Relaxed structures: Pt

Films of Pt with (110) faces were cut to different thicknesses. Each has the bulk's composition, and bare surfaces. The in-plane lattice was held at the bulk's, and all atoms relaxed.

The (110) surface of Pt (Fm-3m), 4.2 Å film, relaxed in PBEsol:
3
Lattice="2.7704 0 0 0 3.9179 0 0 0 15.7704" pbc="T T F"
Pt 1.385 1.959 6.59
Pt 0 0 7.885
Pt 1.385 1.959 9.181

The (110) surface of Pt (Fm-3m), 9.7 Å film, relaxed in PBEsol:
7
Lattice="2.7704 0 0 0 3.9179 0 0 0 21.3112" pbc="T T F"
Pt 1.385 1.959 6.642
Pt 0 0 7.797
Pt 1.385 1.959 9.302
Pt 0 0 10.656
Pt 1.385 1.959 12.009
Pt 0 0 13.514
Pt 1.385 1.959 14.669

The (110) surface of Pt (Fm-3m), 15.2 Å film, relaxed in PBEsol:
11
Lattice="2.7704 0 0 0 3.9179 0 0 0 26.852" pbc="T T F"
Pt 1.385 1.959 6.631
Pt 0 0 7.806
Pt 1.385 1.959 9.302
Pt 0 0 10.657
Pt 1.385 1.959 12.043
Pt 0 0 13.426
Pt 1.385 1.959 14.809
Pt 0 0 16.195
Pt 1.385 1.959 17.55
Pt 0 0 19.047
Pt 1.385 1.959 20.221

The (110) surface of Pt (Fm-3m), 20.8 Å film, relaxed in PBEsol:
15
Lattice="2.7704 0 0 0 3.9179 0 0 0 32.3929" pbc="T T F"
Pt 1.385 1.959 6.636
Pt 0 0 7.807
Pt 1.385 1.959 9.302
Pt 0 0 10.663
Pt 1.385 1.959 12.04
Pt 0 0 13.439
Pt 1.385 1.959 14.808
Pt 0 0 16.196
Pt 1.385 1.959 17.585
Pt 0 0 18.954
Pt 1.385 1.959 20.353
Pt 0 0 21.73
Pt 1.385 1.959 23.091
Pt 0 0 24.586
Pt 1.385 1.959 25.757
